Crystal record: Sc6Te3S2 (C2)

This crystal was built from Sc6S5 (C2/m) by replacing 60% of the S by Te in an ordered pattern.

Method
r2SCAN: meta-GGA DFT (our DFT code), gave the structure
HSE06: hybrid DFT (our DFT code), relaxed for itself
PBEsol: plane-wave DFT (our DFT code), relaxed for itself
HSEsol+SOC: hybrid DFT (our DFT code), relaxed for itself

Computing times, on virtual CPUs of a shared AMD EPYC server
Method | k-points | One run
r2SCAN (our DFT code) | 6×6×5 | 2.1 min on 1 CPU
PBEsol (our DFT code) | 6×6×5 | 86 s on 1 CPU
SCAN+rVV10 (VASP) | 6×6×5 | not given
r2SCAN+SOC (our DFT code) | 6×6×5 | 91 s on 4 CPUs
HSE06 (our DFT code) | 6×6×5 | 85 s on 8 CPUs
HSEsol+SOC (our DFT code) | 6×6×5 | 6.9 min on 16 CPUs
One run is the wall time to compute the 11-atom cell from scratch, at fixed geometry with those k-points, plus any analysis of its bands, orbitals and charges, which differs between methods.

The formation energy's elemental references include the S8 molecule. HSE06 tends to make a metal's bands too wide and its moments too large, so a GGA is often nearer to measurement. HSEsol+SOC tends to make a metal's bands too wide and its moments too large, so a GGA is often nearer to measurement. HSEsol is HSE06's screened hybrid on PBEsol in place of PBE. The density of states is a broadened average over interpolated bands, and can be 20% or more from the value at the Fermi level itself.

Structure
The crystal is monoclinic (C2). Its primitive cell in POSCAR format:
Sc6Te3S2
1.0
3.3887 -5.8205 -0.0266
3.3887 5.8205 -0.0266
-2.3027 0 6.561
S Te Sc
2 3 6
Direct
0.998 0.002 0
0.3309 0.6691 0
0.6747 0.3253 0
0.8237 0.1763 0.5
0.1622 0.8378 0.5
0.2342 0.2615 0.7934
0.7385 0.7658 0.2066
0.1198 0.4121 0.2301
0.9531 0.6231 0.7872
0.5879 0.8802 0.7699
0.3769 0.0469 0.2128

Stability
At 0 K, PBEsol finds no imaginary vibration at the zone centre.

Properties
Formation energy (eV/atom): r2SCAN gives −1.405, HSE06 gives −1.353, PBEsol gives −1.309
Volume per atom (Å³): r2SCAN gives 23.46, HSE06 gives 23.14, PBEsol gives 22.62, HSEsol+SOC gives 22.52
Bulk modulus (GPa): r2SCAN gives 66, PBEsol gives 68
Density of states within 0.4 eV of E_F (states/eV per atom): r2SCAN gives 0.61, HSE06 gives 0.44, PBEsol gives 0.62, HSEsol+SOC gives 0.42
Shear modulus (GPa): r2SCAN gives 30, PBEsol gives 30
Debye temperature from elasticity (K): r2SCAN gives 298, PBEsol gives 296

It has no band gap in r2SCAN, and the states at the Fermi level are mainly Sc d. It has none in HSE06 or HSEsol+SOC either.